Relaxed structures: LuTaO4

In LuTaO4, one Ta atom in 4 was replaced by Zr or Ir. All runs used one cell of 24 atoms, in which the atoms and the lattice relaxed.

Zr substituting for Ta in LuTaO4 (P2/c), 1 in 4, spin-polarized, relaxed in PBE (VASP):
24
Lattice="-4.6512 0 -5.385 5.4392 0 -5.1561 5.0452 -5.7596 0.1145" pbc="T T T"
Ta 3.212 -3.907 -9.166
Lu 0.67 -1.114 -9.247
O 4.456 -5.104 -8.358
O 4.201 -2.309 -8.116
O 2.028 -3.451 -7.62
O 1.768 -0.646 -7.373
Lu 5.538 -4.662 -6.474
Ta 3.005 -1.856 -6.539
O -0.783 -0.646 -5.804
O 4.231 -0.639 -5.737
O -1.043 -3.451 -5.557
O 4.068 -3.384 -5.506
O 1.786 -2.311 -5.048
O 6.875 -2.309 -4.831
O 1.479 -5.174 -4.737
O 6.619 -5.104 -4.59
Zr 2.818 -3.933 -3.896
Lu 0.315 -1.114 -3.929
O 4.157 -5.174 -3.054
O 3.85 -2.311 -2.743
O 1.568 -3.384 -2.286
O 1.405 -0.639 -2.054
Ta 2.631 -1.856 -1.252
Lu 5.144 -4.635 -1.203

Ir substituting for Ta in LuTaO4 (P2/c), 1 in 4, spin-polarized, relaxed in PBE (VASP):
24
Lattice="-4.5555 0 -5.3268 5.4223 0 -5.1823 4.9889 -5.7233 0.0723" pbc="T T T"
Ta 3.253 -3.893 -9.159
Lu 0.795 -1.098 -9.187
O 4.489 -5.098 -8.373
O 4.258 -2.322 -8.047
O 2.037 -3.395 -7.652
O 1.792 -0.659 -7.288
Lu 5.531 -4.626 -6.496
Ta 3.062 -1.849 -6.527
O -0.709 -0.659 -5.848
O 4.291 -0.634 -5.734
O 3.999 -3.455 -5.484
O -0.954 -3.395 -5.484
O 1.832 -2.322 -4.974
O 6.803 -2.322 -4.944
O 1.615 -5.076 -4.698
O 6.573 -5.098 -4.619
Ir 2.819 -3.78 -3.905
Lu 0.288 -1.098 -3.95
O 4.024 -5.076 -3.112
O 3.807 -2.322 -2.836
O 1.64 -3.455 -2.326
O 1.348 -0.634 -2.076
Ta 2.577 -1.849 -1.283
Lu 5.097 -4.565 -1.241
